Monoclinic GeBiTe2 from first principles

This crystal was built from GeBiTe2 (R-3m; itself made from BiTe by substitution) by rearranging the Ge and Bi atoms into a pattern of space group P2/m.

We optimised the atoms and lattice with plane-wave PBEsol in VASP, keeping the symmetry. For comparison we relaxed it with the machine-learned potential PET-MAD-S 1.6.

Computing times, on virtual CPUs of a shared server
Method | k-points | One run
PBEsol (VASP) | 8×8×6 | 2.4 min on 1 CPU
PET-MAD-S 1.6 | n/a | under 1 s on 1 CPU
One run is the wall time to compute the 4-atom cell from scratch, at fixed geometry with those k-points, plus any analysis of its bands, orbitals and charges, which differs between methods.

The density of states is a broadened average over interpolated bands, and can be 20% or more from the value at the Fermi level itself. PBEsol: This metal's shear constants change too much with the k-mesh or smearing to give. The Fermi velocity is from interpolated bands, which at times puts it 10 to 20% too low.

The crystal is monoclinic, P2/m (No. 10), with a = 4.529 Å, b = 4.245 Å, c = 6.182 Å, β = 97.0°. Its sites are Ge 1a (0, 0, 0); Bi 1h (1/2, 1/2, 1/2); Te 1e (1/2, 1/2, 0), 1c (0, 0, 1/2).

At 0 K, PBEsol finds it unstable, with imaginary vibration at the zone centre (down to 91i cm⁻¹).

Property | Method and value
Formation energy (eV/atom) | PBEsol gives −0.019, PET-MAD-S 1.6 gives −0.015
Volume per atom (Å³) | PBEsol gives 29.50, PET-MAD-S 1.6 gives 30.75
Bulk modulus (GPa) | PBEsol gives 53, PET-MAD-S 1.6 gives 49
Density of states at E_F (states/eV per atom) | PBEsol gives 0.50
Highest phonon at Γ (cm⁻¹) | PBEsol gives 121, PET-MAD-S 1.6 gives 112
Mean Fermi velocity (10⁵ m/s) | PBEsol gives 7.8

It has no band gap in PBEsol.